Relaxed structures: V3W

One point defect at a time was put into V3W: V vacancy (next to 4 V and 4 W); H interstitial. The perfect cell has 32 atoms. Its lattice was held, and the atoms relaxed.

A neutral V vacancy (next to 4 V and 4 W) in V3W (Fm-3m), 32-atom cell, relaxed in r2SCAN:
{"group": "F-43m", "cell": {"a": 12.116}, "sites": [["V", "4b", 0, 0, 0.5], ["V", "4c", 0.25, 0.25, 0.25], ["V", "4d", 0.25, 0.25, 0.75], ["V", "16e", 0.1191, 0.1191, 0.1191], ["V", "16e", 0.1278, 0.1278, 0.6278], ["V", "24f", 0, 0, 0.2551], ["V", "24g", 0.0009, 0.25, 0.75], ["W", "16e", 0.12, 0.12, 0.88], ["W", "16e", 0.1268, 0.1268, 0.3732]]}

A neutral V vacancy (next to 4 V and 4 W) in V3W (Fm-3m), 32-atom cell, relaxed in PBEsol:
{"group": "F-43m", "cell": {"a": 12.031}, "sites": [["V", "4b", 0, 0, 0.5], ["V", "4c", 0.25, 0.25, 0.25], ["V", "4d", 0.25, 0.25, 0.75], ["V", "16e", 0.1198, 0.1198, 0.1198], ["V", "16e", 0.1276, 0.1276, 0.6276], ["V", "24f", 0, 0, 0.2541], ["V", "24g", 0.001, 0.25, 0.75], ["W", "16e", 0.1206, 0.1206, 0.8794], ["W", "16e", 0.1266, 0.1266, 0.3734]]}

A neutral H interstitial in V3W (Fm-3m), 32-atom cell, relaxed in r2SCAN:
33
Lattice="0 6.058 6.058 6.058 0 6.058 6.058 6.058 0" pbc="T T T"
V 1.453 1.516 1.476
V 4.545 4.553 1.519
H 3.029 1.445 2.226
V 3.029 6.059 3.036
W 6.052 6.059 3.03
W 3.029 3.078 3.059
V 7.573 4.541 4.549
V 4.542 7.575 4.537
V 4.555 1.518 4.558
V 1.514 4.557 4.555
V 4.544 4.557 4.555
V 7.561 7.576 4.558
W 3.029 6.051 6.049
V 6.049 0.011 6.057
W 6.051 3.038 6.051
V 6.067 6.069 6.057
W 9.087 6.062 6.069
W 6.065 9.095 6.051
V 9.087 9.088 6.068
V 4.605 7.574 7.534
V 4.544 4.537 7.578
V 7.571 4.553 7.577
V 7.577 7.573 7.572
V 10.597 7.573 7.572
V 7.572 10.595 7.578
W 6.064 6.059 9.088
V 6.068 9.087 9.08
W 9.087 9.078 9.089
V 12.106 9.087 9.08
V 9.087 12.041 9.139
V 7.573 7.575 10.595
V 10.601 10.599 10.607
V 9.087 9.104 12.097

A neutral H interstitial in V3W (Fm-3m), 32-atom cell, relaxed in PBEsol:
33
Lattice="0 6.0157 6.0157 6.0157 0 6.0157 6.0157 6.0157 0" pbc="T T T"
V 1.439 1.507 1.466
V 4.513 4.52 1.509
H 3.008 1.428 2.197
W 3.008 3.057 3.037
V 3.008 6.018 3.016
W 6.009 6.017 3.009
V 4.52 1.507 4.521
V 1.502 4.526 4.523
V 4.513 4.526 4.523
V 7.519 4.508 4.519
V 4.511 7.522 4.508
V 7.511 7.522 4.521
V 6.005 0.008 6.014
W 6.006 3.018 6.008
V 9.023 3.021 6.003
W 3.008 6.012 6.011
V 6.026 6.024 6.014
W 9.023 6.019 6.025
W 6.025 9.033 6.008
V 9.023 9.025 6.024
V 4.512 4.507 7.526
V 7.518 4.52 7.525
V 4.577 7.522 7.482
V 7.525 7.521 7.519
V 10.522 7.521 7.519
V 7.52 10.523 7.526
W 6.022 6.017 9.025
V 6.025 9.024 9.018
W 9.023 9.016 9.027
V 12.022 9.024 9.018
V 9.023 11.958 9.075
V 7.52 7.522 10.523
V 10.528 10.524 10.535
